Monoclinic Pb3Sn2SeSTe3 from first principles

This crystal was built from Pb3Sn2Se2Te3 (Imm2; itself made from PbTe by substitution) by replacing 50% of the Se by S in an ordered pattern.

VASP relaxed the cell in PBEsol, with PBE PAW potentials (S, Se, Sn_d, Te, Pb_d), a 450 eV cutoff, Gaussian smearing of 0.02 eV. A copy was also relaxed with the machine-learned potential MACE-MPA-0.

Computing times, on virtual CPUs of a shared server
Method | k-points | One run
PBEsol (VASP) | 3×3×3 | 5.2 min on 4 CPUs
HSE06 (VASP) | 2×2×2 | 9.7 min on 4 CPUs
MACE-MPA-0 | n/a | under 1 s on 1 CPU
One run is the wall time to compute the 20-atom cell from scratch, at fixed geometry with those k-points, plus any analysis of its bands, orbitals and charges, which differs between methods.

A machine-learned potential finds that this structure, once disturbed, distorts and gains at least 9 meV per atom. The formation energy's elemental references include the S8 molecule.

Monoclinic, C2 (No. 5), with a = 7.623 Å, b = 21.981 Å, c = 7.618 Å, β = 110.0°
Se 2a (0, 0.9957, 0), 2b (0, 0.9009, 1/2)
S 2b (0, 0.4938, 1/2), 2a (0, 0.4021, 0)
Sn 4c (0.250, 0.7018, 0.250), 4c (0.242, 0.4074, 0.749)
Te 2a (0, 0.8043, 0), 2b (0, 0.3029, 1/2), 2b (0, 0.7012, 1/2), 2a (0, 0.1967, 0), 2a (0, 0.6012, 0), 2b (0, 0.0996, 1/2)
Pb 4c (0.244, 0.3070, 0.243), 4c (0.255, 0.0918, 0.256), 4c (0.242, 0.4928, 0.250)

Formation energy (eV/atom): PBEsol gives −0.381, MACE-MPA-0 gives −0.410
Volume per atom (Å³): PBEsol gives 29.99, MACE-MPA-0 gives 31.86

It has no band gap in PBEsol. mBJ in the program VASP has no result, as it failed a test of convergence.

At 0 K, MACE-MPA-0 finds it unstable, with imaginary vibration at the zone centre (down to 100i cm⁻¹).